Monoclinic Al3GaS4I4 from first principles

This crystal was built from GaSI (Pmn21) by replacing 75% of the Ga by Al in an ordered pattern.

We optimised the atoms and lattice with plane-wave r2SCAN+D3(BJ) in our DFT code, keeping the symmetry. For comparison we relaxed it with the hybrid HSE06+D3(BJ) (our DFT code).

Computing times, on virtual CPUs of a shared AMD EPYC server
Method | k-points | One run
r2SCAN+D3(BJ) (our DFT code) | 5×5×3 | 77 s on 1 CPU
LAK (VASP) | 5×5×3 | not given
DD-PBE0 (VASP) | 3×3×2 | not given
HSE06+D3(BJ) (our DFT code) | 3×3×2 | 94 s on 1 CPU
One run is the wall time to compute the 12-atom cell from scratch, at fixed geometry with those k-points, plus any analysis of its bands, orbitals and charges, which differs between methods. One run of DD-PBE0 (VASP) leaves out the run for its permittivity. Semilocal runs correct the energies, forces and stresses of HSE06+D3(BJ) (our DFT code) for a coarse k-mesh, and a single run's time leaves them out.

Spin-orbit coupling is left out of the properties listed below, though the crystal holds I. The formation energy's elemental references include the I2 molecule and the S8 molecule. HSE06+D3(BJ) (our DFT code): In tests on layered crystals, this functional made a layer's own lattice about 1% too small, and put the layers about 3% too close. The HSE06+D3(BJ) k-mesh is coarse, which can put its gap about 0.05 eV off.

data_Al3GaS4I4
_symmetry_space_group_name_H-M 'Cm'
_symmetry_Int_Tables_number 8
_cell_length_a 10.283
_cell_length_b 7.633
_cell_length_c 9.067
_cell_angle_alpha 90
_cell_angle_beta 90.22
_cell_angle_gamma 90
loop_
_atom_site_label
_atom_site_fract_x
_atom_site_fract_y
_atom_site_fract_z
S1 0.3675 0.2514 0.0982
S2 0.1189 0 0.9024
S3 0.6193 0 0.9
Al1 0.246 0.2497 0.8873
Al2 0.9954 0 0.1115
Ga1 0.4981 0 0.114
I1 0.3595 0.2499 0.6484
I2 0.1106 0 0.3502
I3 0.613 0 0.3542

Band gap (eV): r2SCAN+D3(BJ) gives 1.59, HSE06+D3(BJ) gives 2.06
Formation energy (eV/atom): r2SCAN+D3(BJ) gives −1.095, HSE06+D3(BJ) gives −1.122
Volume per atom (Å³): r2SCAN+D3(BJ) gives 29.65, HSE06+D3(BJ) gives 28.07
Bulk modulus (GPa): r2SCAN+D3(BJ) gives 18, HSE06+D3(BJ) gives 22

In r2SCAN+D3(BJ) the gap is indirect; the valence edge is mainly I p. BEEF-vdW in the program VASP disagrees on the volume per atom, giving 32.74 Å³. The hybrid DD-PBE0 in the program VASP disagrees on the band gap, giving 2.76 eV.

At 0 K, rVV10 in our DFT code finds no imaginary vibration at the zone centre.